Relaxed structures: TiMoAl6

One point defect at a time was put into TiMoAl6: Al vacancy (next to 8 Al, 1 Mo and 3 Ti); Al vacancy (next to 8 Al, 3 Mo and 1 Ti); N interstitial. The perfect cell has 24 atoms. Its lattice was held, and the atoms relaxed.

A neutral Al vacancy (next to 8 Al, 1 Mo and 3 Ti) in TiMoAl6 (C2/m), 24-atom cell, relaxed in r2SCAN:
23
Lattice="-4.6168 -5.6648 0.0222 -4.6168 5.6648 0.0222 3.1037 0 -6.9665" pbc="T T T"
Mo -6.099 0 -6.847
Al -4.183 -1.957 -6.081
Al 0.418 0 -6.078
Al -4.183 1.957 -6.081
Al -2.254 -3.764 -5.2
Al -2.237 0 -5.156
Al -2.254 3.764 -5.2
Al -4.947 0 -4.357
Al -0.389 -1.829 -4.307
Al -0.389 1.829 -4.307
Ti -3.09 -1.916 -3.461
Ti -7.657 0 -3.451
Ti -3.09 1.916 -3.461
Al -5.79 -1.907 -2.553
Al -5.79 1.907 -2.553
Al -3.861 0 -1.75
Al -3.91 -3.829 -1.712
Al -3.91 3.829 -1.712
Al -1.896 -1.756 -0.949
Al -1.896 1.756 -0.949
Al -6.549 0 -0.809
Mo -4.614 -1.875 0.018
Mo -4.614 1.875 0.018

A neutral Al vacancy (next to 8 Al, 1 Mo and 3 Ti) in TiMoAl6 (C2/m), 24-atom cell, relaxed in PBEsol:
23
Lattice="-4.6154 -5.6524 0.0182 -4.6154 5.6524 0.0182 3.0969 0 -6.9518" pbc="T T T"
Mo -6.103 0 -6.837
Al -4.188 -1.965 -6.074
Al 0.413 0 -6.067
Al -4.188 1.965 -6.074
Al -2.257 -3.754 -5.197
Al -2.257 3.754 -5.197
Al -2.253 0 -5.144
Al -4.948 0 -4.355
Al -0.4 -1.802 -4.279
Al -0.4 1.802 -4.279
Ti -3.103 -1.924 -3.459
Ti -7.641 0 -3.457
Ti -3.103 1.924 -3.459
Al -5.791 -1.902 -2.553
Al -5.791 1.902 -2.553
Al -3.856 0 -1.757
Al -3.905 -3.831 -1.711
Al -3.905 3.831 -1.711
Al -1.89 -1.736 -0.965
Al -1.89 1.736 -0.965
Al -6.545 0 -0.806
Mo -4.612 -1.87 0.012
Mo -4.612 1.87 0.012

A neutral Al vacancy (next to 8 Al, 3 Mo and 1 Ti) in TiMoAl6 (C2/m), 24-atom cell, relaxed in r2SCAN:
23
Lattice="-4.6168 -5.6648 0.0222 -4.6168 5.6648 0.0222 3.1037 0 -6.9665" pbc="T T T"
Mo -1.456 -1.968 -6.931
Mo 3.023 0 -6.937
Mo -1.456 1.968 -6.931
Al -4.151 -1.743 -6.193
Al -4.151 1.743 -6.193
Al 0.397 0 -6.095
Al -2.235 0 -5.269
Al -2.263 -3.773 -5.189
Al -2.263 3.773 -5.189
Al -0.341 -1.957 -4.371
Al -0.341 1.957 -4.371
Al -4.972 0 -4.31
Ti 1.528 0 -3.525
Ti -3.058 -1.878 -3.449
Ti -3.058 1.878 -3.449
Al -1.184 0 -2.606
Al -5.8 -1.815 -2.465
Al -5.8 1.815 -2.465
Al -3.862 -3.838 -1.712
Al -3.941 0 -1.667
Al -3.862 3.838 -1.712
Al -1.934 -1.897 -0.843
Al -1.934 1.897 -0.843

A neutral Al vacancy (next to 8 Al, 3 Mo and 1 Ti) in TiMoAl6 (C2/m), 24-atom cell, relaxed in PBEsol:
23
Lattice="-4.6154 -5.6524 0.0182 -4.6154 5.6524 0.0182 3.0969 0 -6.9518" pbc="T T T"
Mo -1.457 -1.97 -6.92
Mo 3.015 0 -6.921
Mo -1.457 1.97 -6.92
Al -4.149 -1.73 -6.198
Al -4.149 1.73 -6.198
Al 0.392 0 -6.076
Al -2.243 0 -5.268
Al -2.269 -3.764 -5.18
Al -2.269 3.764 -5.18
Al -0.345 -1.96 -4.362
Al -0.345 1.96 -4.362
Al -4.974 0 -4.307
Ti 1.523 0 -3.523
Ti -3.061 -1.872 -3.443
Ti -3.061 1.872 -3.443
Al -1.186 0 -2.611
Al -5.808 -1.798 -2.453
Al -5.808 1.798 -2.453
Al -3.859 -3.836 -1.715
Al -3.945 0 -1.662
Al -3.859 3.836 -1.715
Al -1.933 -1.888 -0.844
Al -1.933 1.888 -0.844

A neutral N interstitial in TiMoAl6 (C2/m), 24-atom cell, relaxed in r2SCAN:
25
Lattice="-4.6168 -5.6648 0.0222 -4.6168 5.6648 0.0222 3.1037 0 -6.9665" pbc="T T T"
Al -4.26 -1.9 -6.09
Al 0.348 0 -6.124
Al -4.26 1.9 -6.09
Al -2.363 -3.774 -5.26
Al -2.363 3.774 -5.26
Al -2.289 0 -5.2
Al -0.441 -1.895 -4.39
Al -4.969 0 -4.385
Al -0.441 1.895 -4.39
Ti -3.108 -1.93 -3.497
Ti 1.42 0 -3.539
Ti -3.108 1.93 -3.497
N -5.958 0 -2.658
Al -5.819 -1.942 -2.598
Al -1.236 0 -2.618
Al -5.819 1.942 -2.598
Al -3.969 -3.774 -1.751
Al -4.017 0 -1.789
Al -3.969 3.774 -1.751
Al -2.029 -1.888 -0.901
Al -2.029 1.888 -0.901
Al -6.591 0 -0.799
Mo -4.68 -1.911 0.001
Mo -0.031 0 -0.017
Mo -4.68 1.911 0.001

A neutral N interstitial in TiMoAl6 (C2/m), 24-atom cell, relaxed in PBEsol:
25
Lattice="-4.6154 -5.6524 0.0182 -4.6154 5.6524 0.0182 3.0969 0 -6.9518" pbc="T T T"
Al -4.263 -1.902 -6.084
Al 0.34 0 -6.114
Al -4.263 1.902 -6.084
Al -2.365 -3.768 -5.25
Al -2.293 0 -5.196
Al -2.365 3.768 -5.25
Al -0.444 -1.889 -4.383
Al -4.964 0 -4.392
Al -0.444 1.889 -4.383
Ti -3.113 -1.924 -3.494
Ti 1.416 0 -3.527
Ti -3.113 1.924 -3.494
N -5.968 0 -2.669
Al -5.822 -1.949 -2.597
Al -1.243 0 -2.616
Al -5.822 1.949 -2.597
Al -4.019 0 -1.786
Al -3.957 -3.768 -1.746
Al -3.957 3.768 -1.746
Al -2.032 -1.879 -0.9
Al -2.032 1.879 -0.9
Al -6.59 0 -0.795
Mo -4.681 -1.913 -0.005
Mo -0.03 0 -0.016
Mo -4.681 1.913 -0.005
